Relaxed structures: In4N2PAs

Biaxial strain was applied to In4N2PAs in the (001) plane. Positive strain is tensile. The atoms and the rest of the lattice relaxed, so that the only stress is the imposed one.

In4N2PAs (I-4), relaxed in optB88-vdW (VASP):
{"group": "I-4", "cell": {"a": 5.585, "c": 10.842}, "sites": [["As", "2a", 0, 0, 0], ["In", "8g", 0.1902, 0.7546, 0.627], ["N", "2b", 0, 0, 0.5], ["N", "2d", 0, 0.5, 0.75], ["P", "2c", 0, 0.5, 0.25]]}

In4N2PAs (I-4), relaxed in vdW-DF2 (VASP):
{"group": "I-4", "cell": {"a": 5.731, "c": 11.16}, "sites": [["As", "2a", 0, 0, 0], ["In", "8g", 0.1916, 0.7548, 0.627], ["N", "2b", 0, 0, 0.5], ["N", "2d", 0, 0.5, 0.75], ["P", "2c", 0, 0.5, 0.25]]}

In4N2PAs (I-4), relaxed in r2SCAN+rVV10 (VASP):
{"group": "I-4", "cell": {"a": 5.516, "c": 10.73}, "sites": [["As", "2a", 0, 0, 0], ["In", "8g", 0.1901, 0.7545, 0.6269], ["N", "2b", 0, 0, 0.5], ["N", "2d", 0, 0.5, 0.75], ["P", "2c", 0, 0.5, 0.25]]}

In4N2PAs (I-4), relaxed in HSE06 (our DFT code):
{"group": "I-4", "cell": {"a": 5.512, "c": 10.724}, "sites": [["As", "2a", 0, 0, 0], ["In", "8g", 0.19, 0.7544, 0.6269], ["N", "2b", 0, 0, 0.5], ["N", "2d", 0, 0.5, 0.75], ["P", "2c", 0, 0.5, 0.25]]}

In4N2PAs (I-4), relaxed in HSEsol (our DFT code):
{"group": "I-4", "cell": {"a": 5.474, "c": 10.619}, "sites": [["As", "2a", 0, 0, 0], ["In", "8g", 0.1893, 0.7543, 0.6269], ["N", "2b", 0, 0, 0.5], ["N", "2d", 0, 0.5, 0.75], ["P", "2c", 0, 0.5, 0.25]]}

In4N2PAs (I-4), -1.5% biaxial strain in the (001) plane, relaxed in r2SCAN (our DFT code):
{"group": "I-4", "cell": {"a": 5.446, "c": 10.959}, "sites": [["As", "2a", 0, 0, 0], ["In", "8g", 0.1895, 0.7543, 0.6268], ["N", "2b", 0, 0, 0.5], ["N", "2d", 0, 0.5, 0.75], ["P", "2c", 0, 0.5, 0.25]]}

In4N2PAs (I-4), -1.5% biaxial strain in the (001) plane, relaxed in PBEsol (our DFT code):
{"group": "I-4", "cell": {"a": 5.434, "c": 10.897}, "sites": [["As", "2a", 0, 0, 0], ["In", "8g", 0.189, 0.7546, 0.627], ["N", "2b", 0, 0, 0.5], ["N", "2d", 0, 0.5, 0.75], ["P", "2c", 0, 0.5, 0.25]]}

In4N2PAs (I-4), -1.5% biaxial strain in the (001) plane, relaxed in optB88-vdW (VASP):
{"group": "I-4", "cell": {"a": 5.501, "c": 11.046}, "sites": [["As", "2a", 0, 0, 0], ["In", "8g", 0.1897, 0.7546, 0.627], ["N", "2b", 0, 0, 0.5], ["N", "2d", 0, 0.5, 0.75], ["P", "2c", 0, 0.5, 0.25]]}

In4N2PAs (I-4), -1.5% biaxial strain in the (001) plane, relaxed in r2SCAN+rVV10 (VASP):
{"group": "I-4", "cell": {"a": 5.433, "c": 10.935}, "sites": [["As", "2a", 0, 0, 0], ["In", "8g", 0.1897, 0.7545, 0.6269], ["N", "2b", 0, 0, 0.5], ["N", "2d", 0, 0.5, 0.75], ["P", "2c", 0, 0.5, 0.25]]}

In4N2PAs (I-4), -1.5% biaxial strain in the (001) plane, relaxed in HSE06 (our DFT code):
{"group": "I-4", "cell": {"a": 5.43, "c": 10.934}, "sites": [["As", "2a", 0, 0, 0], ["In", "8g", 0.1891, 0.7544, 0.6269], ["N", "2b", 0, 0, 0.5], ["N", "2d", 0, 0.5, 0.75], ["P", "2c", 0, 0.5, 0.25]]}

In4N2PAs (I-4), -1.5% biaxial strain in the (001) plane, relaxed in HSEsol (our DFT code):
{"group": "I-4", "cell": {"a": 5.392, "c": 10.824}, "sites": [["As", "2a", 0, 0, 0], ["In", "8g", 0.1888, 0.7543, 0.6269], ["N", "2b", 0, 0, 0.5], ["N", "2d", 0, 0.5, 0.75], ["P", "2c", 0, 0.5, 0.25]]}

In4N2PAs (I-4), +1.5% biaxial strain in the (001) plane, relaxed in r2SCAN (our DFT code):
{"group": "I-4", "cell": {"a": 5.612, "c": 10.545}, "sites": [["As", "2a", 0, 0, 0], ["In", "8g", 0.1904, 0.7544, 0.627], ["N", "2b", 0, 0, 0.5], ["N", "2d", 0, 0.5, 0.75], ["P", "2c", 0, 0.5, 0.25]]}

In4N2PAs (I-4), +1.5% biaxial strain in the (001) plane, relaxed in PBEsol (our DFT code):
{"group": "I-4", "cell": {"a": 5.599, "c": 10.467}, "sites": [["As", "2a", 0, 0, 0], ["In", "8g", 0.19, 0.7546, 0.6271], ["N", "2b", 0, 0, 0.5], ["N", "2d", 0, 0.5, 0.75], ["P", "2c", 0, 0.5, 0.25]]}

In4N2PAs (I-4), +1.5% biaxial strain in the (001) plane, relaxed in optB88-vdW (VASP):
{"group": "I-4", "cell": {"a": 5.668, "c": 10.628}, "sites": [["As", "2a", 0, 0, 0], ["In", "8g", 0.1906, 0.7546, 0.6271], ["N", "2b", 0, 0, 0.5], ["N", "2d", 0, 0.5, 0.75], ["P", "2c", 0, 0.5, 0.25]]}

In4N2PAs (I-4), +1.5% biaxial strain in the (001) plane, relaxed in r2SCAN+rVV10 (VASP):
{"group": "I-4", "cell": {"a": 5.598, "c": 10.513}, "sites": [["As", "2a", 0, 0, 0], ["In", "8g", 0.1906, 0.7545, 0.627], ["N", "2b", 0, 0, 0.5], ["N", "2d", 0, 0.5, 0.75], ["P", "2c", 0, 0.5, 0.25]]}

In4N2PAs (I-4), +1.5% biaxial strain in the (001) plane, relaxed in HSE06 (our DFT code):
{"group": "I-4", "cell": {"a": 5.595, "c": 10.509}, "sites": [["As", "2a", 0, 0, 0], ["In", "8g", 0.1904, 0.7544, 0.627], ["N", "2b", 0, 0, 0.5], ["N", "2d", 0, 0.5, 0.75], ["P", "2c", 0, 0.5, 0.25]]}

In4N2PAs (I-4), +1.5% biaxial strain in the (001) plane, relaxed in HSEsol (our DFT code):
{"group": "I-4", "cell": {"a": 5.556, "c": 10.39}, "sites": [["As", "2a", 0, 0, 0], ["In", "8g", 0.1901, 0.7543, 0.627], ["N", "2b", 0, 0, 0.5], ["N", "2d", 0, 0.5, 0.75], ["P", "2c", 0, 0.5, 0.25]]}

In4N2PAs (I-4), +3% biaxial strain in the (001) plane, relaxed in r2SCAN (our DFT code):
{"group": "I-4", "cell": {"a": 5.695, "c": 10.321}, "sites": [["As", "2a", 0, 0, 0], ["In", "8g", 0.1908, 0.7544, 0.627], ["N", "2b", 0, 0, 0.5], ["N", "2d", 0, 0.5, 0.75], ["P", "2c", 0, 0.5, 0.25]]}

In4N2PAs (I-4), +3% biaxial strain in the (001) plane, relaxed in PBEsol (our DFT code):
{"group": "I-4", "cell": {"a": 5.682, "c": 10.235}, "sites": [["As", "2a", 0, 0, 0], ["In", "8g", 0.1904, 0.7546, 0.6272], ["N", "2b", 0, 0, 0.5], ["N", "2d", 0, 0.5, 0.75], ["P", "2c", 0, 0.5, 0.25]]}

In4N2PAs (I-4), +3% biaxial strain in the (001) plane, relaxed in optB88-vdW (VASP):
{"group": "I-4", "cell": {"a": 5.752, "c": 10.403}, "sites": [["As", "2a", 0, 0, 0], ["In", "8g", 0.1909, 0.7547, 0.6271], ["N", "2b", 0, 0, 0.5], ["N", "2d", 0, 0.5, 0.75], ["P", "2c", 0, 0.5, 0.25]]}

In4N2PAs (I-4), +3% biaxial strain in the (001) plane, relaxed in vdW-DF2 (VASP):
{"group": "I-4", "cell": {"a": 5.903, "c": 10.768}, "sites": [["As", "2a", 0, 0, 0], ["In", "8g", 0.1919, 0.7548, 0.6271], ["N", "2b", 0, 0, 0.5], ["N", "2d", 0, 0.5, 0.75], ["P", "2c", 0, 0.5, 0.25]]}

In4N2PAs (I-4), +3% biaxial strain in the (001) plane, relaxed in r2SCAN+rVV10 (VASP):
{"group": "I-4", "cell": {"a": 5.681, "c": 10.28}, "sites": [["As", "2a", 0, 0, 0], ["In", "8g", 0.191, 0.7545, 0.6271], ["N", "2b", 0, 0, 0.5], ["N", "2d", 0, 0.5, 0.75], ["P", "2c", 0, 0.5, 0.25]]}

In4N2PAs (I-4), +3% biaxial strain in the (001) plane, relaxed in HSE06 (our DFT code):
{"group": "I-4", "cell": {"a": 5.678, "c": 10.287}, "sites": [["As", "2a", 0, 0, 0], ["In", "8g", 0.1908, 0.7544, 0.6271], ["N", "2b", 0, 0, 0.5], ["N", "2d", 0, 0.5, 0.75], ["P", "2c", 0, 0.5, 0.25]]}

In4N2PAs (I-4), +3% biaxial strain in the (001) plane, relaxed in HSEsol (our DFT code):
{"group": "I-4", "cell": {"a": 5.639, "c": 10.159}, "sites": [["As", "2a", 0, 0, 0], ["In", "8g", 0.1905, 0.7544, 0.6271], ["N", "2b", 0, 0, 0.5], ["N", "2d", 0, 0.5, 0.75], ["P", "2c", 0, 0.5, 0.25]]}

In4N2PAs (I-4), +3% biaxial strain in the (001) plane, other dimensions held, relaxed in r2SCAN (our DFT code):
{"group": "I-4", "cell": {"a": 5.695, "c": 10.758}, "sites": [["As", "2a", 0, 0, 0], ["In", "8g", 0.1904, 0.7542, 0.6269], ["N", "2b", 0, 0, 0.5], ["N", "2d", 0, 0.5, 0.75], ["P", "2c", 0, 0.5, 0.25]]}

In4N2PAs (I-4), +3% biaxial strain in the (001) plane, other dimensions held, relaxed in PBEsol (our DFT code):
{"group": "I-4", "cell": {"a": 5.682, "c": 10.687}, "sites": [["As", "2a", 0, 0, 0], ["In", "8g", 0.19, 0.7545, 0.627], ["N", "2b", 0, 0, 0.5], ["N", "2d", 0, 0.5, 0.75], ["P", "2c", 0, 0.5, 0.25]]}

In4N2PAs (I-4), +3% biaxial strain in the (001) plane, other dimensions held, relaxed in optB88-vdW (VASP):
{"group": "I-4", "cell": {"a": 5.752, "c": 10.842}, "sites": [["As", "2a", 0, 0, 0], ["In", "8g", 0.1905, 0.7545, 0.6269], ["N", "2b", 0, 0, 0.5], ["N", "2d", 0, 0.5, 0.75], ["P", "2c", 0, 0.5, 0.25]]}

In4N2PAs (I-4), +3% biaxial strain in the (001) plane, other dimensions held, relaxed in r2SCAN+rVV10 (VASP):
{"group": "I-4", "cell": {"a": 5.681, "c": 10.729}, "sites": [["As", "2a", 0, 0, 0], ["In", "8g", 0.1907, 0.7543, 0.6269], ["N", "2b", 0, 0, 0.5], ["N", "2d", 0, 0.5, 0.75], ["P", "2c", 0, 0.5, 0.25]]}

In4N2PAs (I-4), +3% biaxial strain in the (001) plane, other dimensions held, relaxed in HSE06 (our DFT code):
{"group": "I-4", "cell": {"a": 5.678, "c": 10.723}, "sites": [["As", "2a", 0, 0, 0], ["In", "8g", 0.19, 0.7543, 0.6269], ["N", "2b", 0, 0, 0.5], ["N", "2d", 0, 0.5, 0.75], ["P", "2c", 0, 0.5, 0.25]]}

In4N2PAs (I-4), +3% biaxial strain in the (001) plane, other dimensions held, relaxed in HSEsol (our DFT code):
{"group": "I-4", "cell": {"a": 5.639, "c": 10.619}, "sites": [["As", "2a", 0, 0, 0], ["In", "8g", 0.1902, 0.7542, 0.6268], ["N", "2b", 0, 0, 0.5], ["N", "2d", 0, 0.5, 0.75], ["P", "2c", 0, 0.5, 0.25]]}
